Sc4C2F3 (P-3m1)

The starting structure is a calculated one from the Alexandria database (agm005692848).

How was it computed?
The geometry is from r2SCAN+D3(BJ) (our DFT code, 500 eV cutoff) under symmetry constraints. Values from rVV10 (our DFT code) and BEEF-vdW (VASP) follow a separate relaxation.

Computing times, on virtual CPUs of a shared AMD EPYC server
Method | k-points | One run
r2SCAN+D3(BJ) (our DFT code) | 12×12×3 | 34 s on 1 CPU
r2SCAN+D3(BJ) (VASP) | 12×12×3 | not given
rVV10 (our DFT code) | 12×12×3 | 22 s on 1 CPU
BEEF-vdW (VASP) | 12×12×3 | not given
r2SCAN (our DFT code) | 12×12×3 | 27 s on 1 CPU
HSE06+D3(BJ) (our DFT code) | 11×11×3 | 75 s on 6 CPUs
One run is the wall time to compute the 9-atom cell from scratch, at fixed geometry with those k-points, plus any analysis of its bands, orbitals and charges, which differs between methods.

The formation energy's elemental references include diamond-cubic C. BEEF-vdW is a GGA with nonlocal correlation for dispersion forces, fitted with surface chemistry in mind. The density of states is a broadened average over interpolated bands, and can be 20% or more from the value at the Fermi level itself.

What does the calculation predict?
Formation energy (eV/atom): r2SCAN+D3(BJ) gives −2.358, rVV10 gives −2.193, BEEF-vdW gives −2.179
Volume per atom (Å³): r2SCAN+D3(BJ) gives 12.85, rVV10 gives 13.24, BEEF-vdW gives 13.72
Bulk modulus (GPa): rVV10 gives 70
Density of states at E_F (states/eV per atom): r2SCAN+D3(BJ) gives 0.30, rVV10 gives 0.36, BEEF-vdW gives 0.32
Shear modulus (GPa): rVV10 gives 43
Highest phonon at Γ (cm⁻¹): rVV10 gives 594

It has no band gap in r2SCAN+D3(BJ), and the states at the Fermi level are mainly Sc d. It has none in HSE06+D3(BJ) either.

What is known of its stability?
At 0 K, rVV10 finds no imaginary vibration at the zone centre.

Where are the atoms?
Trigonal, P-3m1 (No. 164), with a = 3.274 Å, c = 12.461 Å
C 2d (2/3, 1/3, 0.2155)
F 1a (0, 0, 0), 2d (1/3, 2/3, 0.4104)
Sc 2c (0, 0, 0.3201), 2d (1/3, 2/3, 0.1249)